Relaxed structures: MnFe

The crystal structure of MnFe was changed from CuPt type to P4/mmm or CsCl type. The composition was held, and the atoms and the lattice relaxed within each structure's symmetry.

MnFe (R-3m), spin-polarized, relaxed in TM (VASP) (doubtful):
{"group": "R-3m", "cell": {"a": 2.451, "c": 12.057}, "sites": [["Fe", "3a", 0, 0, 0], ["Mn", "3b", 0, 0, 0.5]]}
